Crystal record: NbMo2SnS8 (P-6m2)

The starting structure is that of MoS2 (P6_3/mmc), with 1/4 of the Mo replaced by Nb and 1/4 of the Mo replaced by Sn in one ordered arrangement.

Method
PBE+D3(BJ): plane-wave DFT (VASP), gave the structure

Computing times, on virtual CPUs of a shared server
Method | k-points | One run
PBE+D3(BJ) (VASP) | 11×11×2 | 1.8 min on 4 CPUs
One run is the wall time to compute the 12-atom cell from scratch, at fixed geometry with those k-points, plus any analysis of its bands, orbitals and charges, which differs between methods.

The density of states is a broadened average over interpolated bands, and can be 20% or more from the value at the Fermi level itself. The formation energy's elemental references include the S8 molecule.

Properties
Property | PBE+D3(BJ)
Formation energy (eV/atom) | −0.780
Volume per atom (Å³) | 18.67
Density of states within 0.4 eV of E_F (states/eV per atom) | 0.24

It has no band gap in PBE+D3(BJ), and the states at the Fermi level are mainly Nb d and S p. The tight-binding model GFN1-xTB disagrees on the volume per atom, giving 17.11 Å³.

Structure
Hexagonal, P-6m2 (No. 187), with a = 3.296 Å, c = 23.816 Å
S 2i (2/3, 1/3, 0.0696), 2g (0, 0, 0.1869), 2g (0, 0, 0.3143), 2i (2/3, 1/3, 0.4343)
Nb 1b (0, 0, 1/2)
Mo 2i (2/3, 1/3, 0.2506)
Sn 1a (0, 0, 0)